Computed properties of MnNbSe4 (P-6m2)

MnNbSe4 was modelled from FeNbSe4 (P-6m2; itself made from MoTe2 by substitution) by replacing Fe by Mn.

Method
rev-vdW-DF2: plane-wave DFT (VASP), gave the structure
LDA: plane-wave DFT (Quantum ESPRESSO), at the rev-vdW-DF2 geometry

Computing times, on virtual CPUs of a shared server
Method | k-points | One run
rev-vdW-DF2 (VASP) | 14×14×3 | not given
LDA (Quantum ESPRESSO) | 14×14×3 | 5.1 min on 4 CPUs
One run is the wall time to compute the 6-atom cell from scratch, at fixed geometry with those k-points, plus any analysis of its bands, orbitals and charges, which differs between methods.

The density of states is a broadened average over interpolated bands, and can be 20% or more from the value at the Fermi level itself. The formation energy's elemental references include antiferromagnetic fcc Mn. The spins were started parallel, and another order may lie lower.

Structure
The crystal is hexagonal (P-6m2). Its primitive cell in fractional coordinates:
a, b, c = 3.407, 3.407, 12.408 Å; α, β, γ = 90°, 90°, 120°
Mn 0.3333 0.6667 0.5
Se 0 0 0.3799
Se 0.3333 0.6667 0.8632
Se 0.3333 0.6667 0.1368
Se 0 0 0.6201
Nb 0 0 0

Properties
Property | Method and value
Formation energy (eV/atom) | rev-vdW-DF2 gives −0.603
Spin moment per atom (μB) | rev-vdW-DF2 gives 0.37, LDA gives 0.20
Volume per atom (Å³) | rev-vdW-DF2 gives 20.78
Density of states at E_F (states/eV per atom) | rev-vdW-DF2 gives 0.85, LDA gives 0.85

It has no band gap in rev-vdW-DF2, and the states at the Fermi level are mainly Mn d, Nb d and Se p.